Monoclinic CdIn2GeSbAs3 from first principles

CdIn2GeSbAs3 was modelled from CdIn2GeAs4 (I-42m) by replacing 25% of the As by Sb in an ordered pattern.

Method
The geometry is from PBEsol (our DFT code, 420 eV cutoff) under symmetry constraints. Values from the machine-learned potential PET-OMat-S+D3(BJ) and r2SCAN (our DFT code) follow a separate relaxation.

Computing times, on virtual CPUs of a shared AMD EPYC server
Method | k-points | One run
PBEsol (our DFT code) | 5×5×5 | 90 s on 1 CPU
r2SCAN (our DFT code) | 5×5×5 | 97 s on 1 CPU
HSE06 (VASP) | 3×3×3 | not given
PET-OMat-S+D3(BJ) | n/a | under 1 s on 1 CPU
One run is the wall time to compute the 8-atom cell from scratch, at fixed geometry with those k-points, plus any analysis of its bands, orbitals and charges, which differs between methods. Semilocal runs correct the energies, forces and stresses of HSE06 (VASP) for a coarse k-mesh, and a single run's time leaves them out.

Spin-orbit coupling is left out of the properties listed below, though the crystal holds Sb.

Properties
Property | PBEsol | PET-OMat-S+D3(BJ) | r2SCAN
Band gap (eV) | n/a | n/a | 0.04
Formation energy (eV/atom) | −0.079 | −0.047 | −0.218
Volume per atom (Å³) | 28.04 | 28.42 | 28.42
Bulk modulus (GPa) | 54 | 53 | 55
Shear modulus (GPa) | 25 | 24 | 27
Debye temperature from elasticity (K) | 231 | 228 | 240

Stability
At 0 K, PBEsol finds no imaginary vibration at the zone centre. Its PBEsol energy of mixing from CdIn2GeAs4 and CdIn2GeSb4 in the I-42m structure is +11 meV/atom.

Structure
data_CdIn2GeSbAs3
_symmetry_space_group_name_H-M 'Cm'
_symmetry_Int_Tables_number 8
_cell_length_a 8.668
_cell_length_b 8.663
_cell_length_c 7.346
_cell_angle_alpha 90
_cell_angle_beta 125.58
_cell_angle_gamma 90
loop_
_atom_site_label
_atom_site_fract_x
_atom_site_fract_y
_atom_site_fract_z
Ge1 0.4856 0 0.993
Sb1 0.8579 0 0.2382
As1 0.3799 0.236 0.7619
As2 0.3792 0 0.2372
Cd1 0.0067 0 0.9895
In1 0.0054 0.2613 0.5091

Cd has 3 As at 2.63 to 2.66 and 1 Sb at 2.78 Å; In has 3 As at 2.63 to 2.65 and 1 Sb at 2.79 Å; Ge has 3 As at 2.45 to 2.47 and 1 Sb at 2.63 Å.